Relaxed structures: CoWP

A uniaxial stress strained CoWP along [010]. Positive strain is tensile. Indices refer to the conventional cell of the ordered crystal (Pnma). The atoms and the rest of the lattice relaxed, so that the only stress is the imposed one.

CoWP (Pnma), -1% uniaxial strain along [010], relaxed in r2SCAN (VASP):
{"group": "Pnma", "cell": {"a": 5.785, "b": 3.691, "c": 6.698}, "sites": [["Co", "4c", 0.1405, 0.75, 0.9308], ["P", "4c", 0.2305, 0.25, 0.121], ["W", "4c", 0.0332, 0.75, 0.3326]]}

CoWP (Pnma), -1% uniaxial strain along [010], relaxed in PBEsol (VASP):
{"group": "Pnma", "cell": {"a": 5.764, "b": 3.674, "c": 6.698}, "sites": [["Co", "4c", 0.1426, 0.75, 0.9306], ["P", "4c", 0.23, 0.25, 0.1204], ["W", "4c", 0.031, 0.75, 0.331]]}

CoWP (Pnma), -0.5% uniaxial strain along [010], relaxed in r2SCAN (VASP):
{"group": "Pnma", "cell": {"a": 5.771, "b": 3.71, "c": 6.692}, "sites": [["Co", "4c", 0.1402, 0.75, 0.9309], ["P", "4c", 0.2311, 0.25, 0.121], ["W", "4c", 0.0332, 0.75, 0.3322]]}

CoWP (Pnma), -0.5% uniaxial strain along [010], relaxed in PBEsol (VASP):
{"group": "Pnma", "cell": {"a": 5.751, "b": 3.692, "c": 6.692}, "sites": [["Co", "4c", 0.1424, 0.75, 0.9307], ["P", "4c", 0.2306, 0.25, 0.1204], ["W", "4c", 0.0311, 0.75, 0.3306]]}

CoWP (Pnma), +0.5% uniaxial strain along [010], relaxed in r2SCAN (VASP):
{"group": "Pnma", "cell": {"a": 5.744, "b": 3.747, "c": 6.68}, "sites": [["Co", "4c", 0.1397, 0.75, 0.9309], ["P", "4c", 0.2322, 0.25, 0.1212], ["W", "4c", 0.0332, 0.75, 0.3316]]}

CoWP (Pnma), +0.5% uniaxial strain along [010], relaxed in PBEsol (VASP):
{"group": "Pnma", "cell": {"a": 5.724, "b": 3.729, "c": 6.678}, "sites": [["Co", "4c", 0.1419, 0.75, 0.9308], ["P", "4c", 0.2317, 0.25, 0.1205], ["W", "4c", 0.0311, 0.75, 0.33]]}

CoWP (Pnma), +1% uniaxial strain along [010], relaxed in r2SCAN (VASP):
{"group": "Pnma", "cell": {"a": 5.731, "b": 3.766, "c": 6.676}, "sites": [["Co", "4c", 0.1395, 0.75, 0.931], ["P", "4c", 0.2328, 0.25, 0.1213], ["W", "4c", 0.0332, 0.75, 0.3312]]}

CoWP (Pnma), +1% uniaxial strain along [010], other dimensions held, relaxed in r2SCAN (VASP):
{"group": "Pnma", "cell": {"a": 5.758, "b": 3.766, "c": 6.685}, "sites": [["Co", "4c", 0.1394, 0.75, 0.9308], ["P", "4c", 0.2323, 0.25, 0.1213], ["W", "4c", 0.0336, 0.75, 0.3318]]}

CoWP (Pnma), +1% uniaxial strain along [010], other dimensions held, relaxed in PBEsol (VASP):
{"group": "Pnma", "cell": {"a": 5.737, "b": 3.748, "c": 6.684}, "sites": [["Co", "4c", 0.1416, 0.75, 0.9307], ["P", "4c", 0.2319, 0.25, 0.1206], ["W", "4c", 0.0314, 0.75, 0.3301]]}
